Triclinic Ag2Cu2Cr4Se5S3 from first principles

This crystal was derived from AgCuCr2S4 (Cm; itself made from AgCrSe2 by substitution) by replacing 62.5% of the S by Se in an ordered pattern.

How was it computed?
We optimised the atoms and lattice with plane-wave PBE. We then ran the hybrid PBE0 on the result.

Computing times, on virtual CPUs of a shared Intel Xeon (Granite Rapids) server
Method | k-points | One run
PBE | 4×4×4 | 97 s on 16 CPUs
r2SCAN+rVV10 | 4×4×4 | 6.5 min on 4 CPUs
PBE0 | 2×3×3 | 4.8 min on 12 CPUs
One run is the wall time to compute the 16-atom cell from scratch, at fixed geometry with those k-points, plus any analysis of its bands, orbitals and charges, which differs between methods.

The PBE0 k-mesh misses a band edge, which was reached by a step of 0.30 eV along the PBE bands. The formation energy's elemental references include the S8 molecule. Bulk Ag2Cu2Cr4Se5S3 was computed with parallel spins. At its relaxed geometry under PBE, the lower of two antiparallel starts ends about 25 meV per magnetic atom higher, and no other order was tried.

Where are the atoms?
The crystal is triclinic (P1). Its primitive cell in fractional coordinates:
a, b, c = 6.941, 7.313, 7.319 Å; α, β, γ = 60.17°, 105.44°, 105.37°
Se 0.209 0.8718 0.8677
Se 0.2154 0.3666 0.8643
Se 0.7661 0.1246 0.6304
Se 0.184 0.8621 0.3606
Se 0.7593 0.6285 0.1209
S 0.8168 0.6292 0.6454
S 0.1658 0.361 0.363
S 0.7956 0.1414 0.1163
Cr 0.9963 0.0032 0.4971
Cr 0.9879 0.4933 0.4977
Cr 0.0078 0.4993 0.002
Cr 0.9948 0.0024 0.9932
Cu 0.5694 0.952 0.9451
Cu 0.5817 0.4173 0.9059
Ag 0.5226 0.4386 0.4803
Ag 0.5577 0.8971 0.3984

What does the calculation predict?
Property | PBE | PBE0
Band gap (eV) | 0.19 | 1.39
Formation energy (eV/atom) | −0.399 | n/a
Spin moment per atom (μB) | 0.75 | 0.75
Volume per atom (Å³) | 19.17 | n/a

The PBE gap is so narrow that the bands may be crossed or inverted.

What is known of its stability?
At 0 K, the machine-learned potential MACE-MPA-0 finds no imaginary vibration in a supercell of 32 atoms. Its PBE energy of mixing from AgCuCr2S4 and AgCuCr2Se4 in the Cm structure is −5 meV/atom.